Crystal record: Ta2NbTiN4 (P3m1)

Ta2NbTiN4 was modelled from Ta2NbVN4 (P3m1; itself made from NbN by substitution) by replacing V by Ti.

The geometry is from PBEsol (420 eV cutoff) under symmetry constraints. Values from the machine-learned potential MACE-MPA-0 follow a separate relaxation.

Computing times, on virtual CPUs of a shared Intel Xeon (Granite Rapids) server
Method | k-points | One run
PBEsol | 13×13×2 | 2 min on 2 CPUs
r2SCAN | 13×13×2 | 4 min on 2 CPUs
HSE06 | 7×7×1 | 1.9 min on 4 CPUs
MACE-MPA-0 | n/a | under 1 s on 1 CPU
One run is the wall time to compute the 16-atom cell from scratch, at fixed geometry with those k-points, plus any analysis of its bands, orbitals and charges, which differs between methods.

The density of states is a broadened average over interpolated bands, and can be 20% or more from the value at the Fermi level itself.

The crystal is trigonal (P3m1). Its primitive cell in extended XYZ format, in Å:
16
Lattice="2.9417 0 0 -1.4709 2.5476 0 0 0 21.7074" pbc="T T T"
N 0 1.698 2.707
N 0 1.698 0.001
N 0 1.698 8.052
N 0 1.698 5.322
N 0 1.698 13.593
N 0 1.698 10.824
N 0 1.698 19.097
N 0 1.698 16.381
Ti 0 0 3.998
Ti 0 0 20.416
Nb 1.471 0.849 1.354
Nb 0 0 14.992
Ta 0 0 9.434
Ta 1.471 0.849 6.647
Ta 1.471 0.849 12.22
Ta 1.471 0.849 17.769

Property | Method and value
Formation energy (eV/atom) | PBEsol gives −1.425, MACE-MPA-0 gives −1.272
Volume per atom (Å³) | PBEsol gives 10.17, MACE-MPA-0 gives 10.43
Bulk modulus (GPa) | MACE-MPA-0 gives 309
Density of states within 0.4 eV of E_F (states/eV per atom) | PBEsol gives 0.31

It has no band gap in PBEsol, and the states at the Fermi level are mainly Ti d and Ta d.

At 0 K, MACE-MPA-0 finds no imaginary vibration in a supercell of 64 atoms.